Relaxed structures: CuSe

In CuSe, every Se atom was replaced by O, S or Te. Each began in the structure of CuSe, and the atoms and the lattice relaxed within its symmetry.

CuO (P63/mmc), unstable to distortion according to a learned potential, relaxed in PBEsol (GPAW) (doubtful):
{"group": "P6_3/mmc", "cell": {"a": 3.193, "c": 16.902}, "sites": [["Cu", "2d", "1/3", "2/3", 0.75], ["Cu", "4f", "1/3", "2/3", 0.0959], ["O", "2c", "1/3", "2/3", 0.25], ["O", "4e", 0, 0, 0.0903]]}

CuTe (P63/mmc), unstable to distortion according to a learned potential, relaxed in PBEsol (GPAW):
{"group": "P6_3/mmc", "cell": {"a": 4.244, "c": 18.568}, "sites": [["Cu", "2d", "1/3", "2/3", 0.75], ["Cu", "4f", "1/3", "2/3", 0.1096], ["Te", "2c", "1/3", "2/3", 0.25], ["Te", "4e", 0, 0, 0.0746]]}

CuS (P63/mmc), held on the lattice of CuSe, relaxed in PBEsol (GPAW):
{"group": "P6_3/mmc", "cell": {"a": 3.965, "c": 17.172}, "sites": [["Cu", "2d", "1/3", "2/3", 0.75], ["Cu", "4f", "1/3", "2/3", 0.1061], ["S", "2c", "1/3", "2/3", 0.25], ["S", "4e", 0, 0, 0.0628]]}
